Relaxed structures: InGa2AlSb4

One point defect at a time was put into InGa2AlSb4: Al-on-Ga antisite; Sb-on-In antisite; Sb vacancy (next to 1 Al, 2 Ga and 1 In). The perfect cell has 32 atoms. Its lattice was held, and the atoms relaxed.

InGa2AlSb4 (Amm2), relaxed in r2SCAN:
{"group": "Amm2", "cell": {"a": 4.42, "b": 8.835, "c": 12.513}, "sites": [["Al", "2a", 0, 0, 0.4995], ["Ga", "4e", 0.5, 0.2498, 0.2499], ["In", "2a", 0, 0, 0.0008], ["Sb", "2b", 0.5, 0, 0.3744], ["Sb", "2b", 0.5, 0, 0.8664], ["Sb", "4d", 0, 0.2417, 0.6296]]}

InGa2AlSb4 (Amm2), relaxed in PBEsol:
{"group": "Amm2", "cell": {"a": 4.405, "b": 8.795, "c": 12.455}, "sites": [["Al", "2a", 0, 0, 0.4993], ["Ga", "4e", 0.5, 0.2495, 0.2498], ["In", "2a", 0, 0, 0.0009], ["Sb", "2b", 0.5, 0, 0.3743], ["Sb", "2b", 0.5, 0, 0.8665], ["Sb", "4d", 0, 0.2417, 0.6297]]}

A neutral Al-on-Ga antisite in InGa2AlSb4 (Amm2), 32-atom cell, relaxed in r2SCAN:
32
Lattice="-8.8402 0 0 4.4201 -8.8351 0 0 0 12.5125" pbc="T T T"
Al -4.419 -4.421 0.002
Al -0.001 -4.421 0.002
Sb -2.21 -4.415 1.571
Sb 2.21 -4.428 1.564
Sb -2.21 -8.828 1.672
Sb -2.21 -0.003 1.671
Ga -2.21 -6.619 3.129
Ga 2.21 -6.63 3.129
Al -6.63 -2.215 3.13
Ga -2.21 -2.211 3.131
Sb -4.42 -6.699 4.635
Sb 0 -6.699 4.635
Sb -4.413 -2.133 4.64
Sb -0.007 -2.133 4.64
In -4.417 -4.418 6.248
In -0.003 -4.418 6.248
Al 0.004 -8.834 6.264
Al 4.416 -8.834 6.264
Sb 2.21 -8.831 7.832
Sb -6.63 0 7.826
Sb -6.63 -4.416 7.927
Sb -2.21 -4.418 7.932
Ga -2.21 -6.631 9.384
Ga 2.21 -6.625 9.387
Ga -6.63 -2.206 9.386
Ga -2.21 -2.205 9.388
Sb -4.419 -6.554 10.889
Sb -0.001 -6.554 10.889
Sb -4.421 -2.282 10.892
Sb 0.001 -2.282 10.892
In -4.419 -8.834 12.501
In -0.001 -8.834 12.501

A neutral Al-on-Ga antisite in InGa2AlSb4 (Amm2), 32-atom cell, relaxed in PBEsol:
32
Lattice="-8.8102 0 0 4.4051 -8.7954 0 0 0 12.4552" pbc="T T T"
Al -4.404 -4.401 0.004
Al -0.001 -4.401 0.004
Sb -2.203 -4.394 1.565
Sb 2.203 -4.411 1.556
Sb -2.203 -8.787 1.663
Sb -2.203 -0.003 1.662
Ga -2.203 -6.586 3.116
Ga 2.203 -6.599 3.116
Al -6.608 -2.208 3.117
Ga -2.203 -2.203 3.117
Sb -4.405 -6.669 4.611
Sb 0 -6.669 4.611
Sb -4.396 -2.124 4.618
Sb -0.009 -2.124 4.618
Al 0.004 -8.794 6.238
Al 4.401 -8.794 6.238
In -4.402 -4.399 6.219
In -0.003 -4.399 6.219
Sb 2.203 -8.79 7.798
Sb -6.608 0 7.79
Sb -6.608 -4.395 7.89
Sb -2.203 -4.398 7.894
Ga -2.203 -6.603 9.342
Ga 2.203 -6.596 9.345
Ga -6.608 -2.193 9.343
Ga -2.203 -2.192 9.345
Sb -4.404 -6.526 10.837
Sb -0.001 -6.526 10.837
Sb -4.406 -2.272 10.84
Sb 0.001 -2.272 10.84
In -8.809 0 12.444
In -4.406 0 12.444

A neutral Sb-on-In antisite in InGa2AlSb4 (Amm2), 32-atom cell, relaxed in r2SCAN:
{"group": "Cmm2", "cell": {"a": 8.84, "b": 17.67, "c": 12.513}, "sites": [["Al", "2a", 0, 0, 0.502], ["Al", "2b", 0, 0.5, 0.5011], ["Al", "4e", 0, 0.2515, 0.0026], ["Ga", "8f", 0.2473, 0.3742, 0.7486], ["Ga", "8f", 0.2499, 0.1263, 0.2524], ["In", "2b", 0, 0.5, 0.9961], ["In", "4e", 0, 0.2489, 0.4984], ["Sb", "2a", 0, 0, 0.9961], ["Sb", "4c", 0.25, 0.25, 0.1266], ["Sb", "4c", 0.25, 0.25, 0.6315], ["Sb", "4d", 0.2424, 0.5, 0.1387], ["Sb", "4d", 0.2497, 0.5, 0.6263], ["Sb", "4e", 0, 0.12, 0.3708], ["Sb", "4e", 0, 0.1381, 0.8631], ["Sb", "4e", 0, 0.3703, 0.8707], ["Sb", "4e", 0, 0.3789, 0.3717]]}

A neutral Sb-on-In antisite in InGa2AlSb4 (Amm2), 32-atom cell, relaxed in PBEsol:
{"group": "Cmm2", "cell": {"a": 8.81, "b": 17.591, "c": 12.455}, "sites": [["Al", "2a", 0, 0, 0.5016], ["Al", "2b", 0, 0.5, 0.5003], ["Al", "4e", 0, 0.2508, 0.003], ["Ga", "8f", 0.247, 0.375, 0.7485], ["Ga", "8f", 0.2495, 0.1267, 0.2522], ["In", "2b", 0, 0.5, 0.9941], ["In", "4e", 0, 0.2494, 0.4989], ["Sb", "2a", 0, 0, 0.9983], ["Sb", "4c", 0.25, 0.25, 0.1264], ["Sb", "4c", 0.25, 0.25, 0.6325], ["Sb", "4d", 0.2401, 0.5, 0.1388], ["Sb", "4d", 0.2494, 0.5, 0.6254], ["Sb", "4e", 0, 0.1202, 0.3711], ["Sb", "4e", 0, 0.1362, 0.8639], ["Sb", "4e", 0, 0.3694, 0.8702], ["Sb", "4e", 0, 0.3791, 0.3711]]}

A neutral Sb vacancy (next to 1 Al, 2 Ga and 1 In) in InGa2AlSb4 (Amm2), 32-atom cell, relaxed in r2SCAN:
31
Lattice="-8.8402 0 0 4.4201 -8.8351 0 0 0 12.5125" pbc="T T T"
Al 0 -4.458 0.027
Al -4.42 -4.444 0.008
In -4.42 -0.148 0.126
Sb -2.212 -4.526 1.591
Sb 2.212 -4.526 1.591
Sb -6.705 -0.214 1.803
Sb -2.135 -0.214 1.803
Ga -2.159 -6.752 3.128
Ga 2.159 -6.752 3.128
Ga -6.767 -2.46 3.377
Ga -2.073 -2.46 3.377
Sb -4.42 -6.661 4.611
Sb 0 -6.513 4.678
Sb -4.42 -2.144 4.683
In 0 -3.624 5.37
Al 0 -8.749 6.22
In -4.42 -4.389 6.402
Al -4.42 -8.445 6.544
Sb -1.947 -4.35 7.7
Sb 1.947 -4.35 7.7
Sb -6.575 0.001 7.876
Sb -2.265 0.001 7.876
Ga -2.128 -6.52 9.332
Ga 2.128 -6.52 9.332
Ga -6.657 -2.291 9.361
Ga -2.183 -2.291 9.361
Sb -4.42 -6.512 10.802
Sb -4.42 -2.338 10.862
Sb 0 -2.296 10.916
Sb 0 -6.639 10.976
In -4.42 -8.807 12.493

A neutral Sb vacancy (next to 1 Al, 2 Ga and 1 In) in InGa2AlSb4 (Amm2), 32-atom cell, relaxed in PBEsol:
31
Lattice="-8.8102 0 0 4.4051 -8.7954 0 0 0 12.4552" pbc="T T T"
Al -4.405 -4.423 0.02
Al 0 -4.438 0.028
In -4.405 -0.159 0.125
Sb -2.2 -4.506 1.594
Sb 2.2 -4.506 1.594
Sb -6.68 -0.216 1.803
Sb -2.13 -0.216 1.803
Ga -2.139 -6.72 3.13
Ga 2.139 -6.72 3.13
Ga -6.764 -2.448 3.376
Ga -2.046 -2.448 3.376
Sb -4.405 -6.626 4.589
Sb 0 -6.436 4.694
Sb -4.405 -2.132 4.652
In 0 -3.52 5.319
Al 0 -8.704 6.192
In -4.405 -4.369 6.387
Al -4.405 -8.467 6.478
Sb -1.905 -4.338 7.64
Sb 1.905 -4.338 7.64
Sb -6.553 -0.015 7.841
Sb -2.257 -0.015 7.841
Ga -2.119 -6.497 9.277
Ga 2.119 -6.497 9.277
Ga -6.639 -2.296 9.314
Ga -2.172 -2.296 9.314
Sb -4.405 -6.474 10.741
Sb -4.405 -2.337 10.805
Sb 0 -6.619 10.925
Sb 0 -2.279 10.872
In -4.405 -8.751 12.439
